Hf2GeSiSe2 (P-4m2)

Hf2GeSiSe2 was modelled from Hf2GeSiTe2 (P-4m2; itself made from ZrGeS by substitution) by replacing Te by Se.

The geometry is from PBEsol (our DFT code, 420 eV cutoff) under symmetry constraints. Values from the machine-learned potential PET-OMat-S, r2SCAN (our DFT code) and PBE (VASP) follow a separate relaxation.

Computing times, on virtual CPUs of a shared Intel Xeon (Granite Rapids) server
Method | k-points | One run
PBEsol (our DFT code) | 10×10×4 | 2.1 min on 1 CPU
PBE (VASP) | 10×10×4 | not given
r2SCAN (our DFT code) | 10×10×4 | 2.6 min on 1 CPU
HSE06 (our DFT code) | 6×6×2 | 5 min on 1 CPU
PET-OMat-S | n/a | under 1 s on 1 CPU
One run is the wall time to compute the 6-atom cell from scratch, at fixed geometry with those k-points, plus any analysis of its bands, orbitals and charges, which differs between methods.

{"space_group": "P-4m2 (No. 115)", "abc_angstrom": [3.621, 3.621, 8.209], "angles": [90, 90, 90], "sites": [["Si", "1b", 0.5, 0.5, 0], ["Ge", "1a", 0, 0, 0], ["Se", "2g", 0, 0.5, 0.3804], ["Hf", "2g", 0.5, 0, 0.2589]]}

Formation energy (eV/atom): PBEsol gives −1.047, PET-OMat-S gives −0.950, r2SCAN gives −1.064, PBE gives −0.956
Volume per atom (Å³): PBEsol gives 17.94, PET-OMat-S gives 18.63, r2SCAN gives 18.50, PBE gives 18.66
Bulk modulus (GPa): PBEsol gives 123, PET-OMat-S gives 99
Shear modulus (GPa): PBEsol gives 82, PET-OMat-S gives 69
Highest TO phonon at Γ (cm⁻¹): PBEsol gives 312, PET-OMat-S gives 301

It has no band gap in PBEsol.

At 0 K, PBEsol finds no imaginary vibration at the zone centre.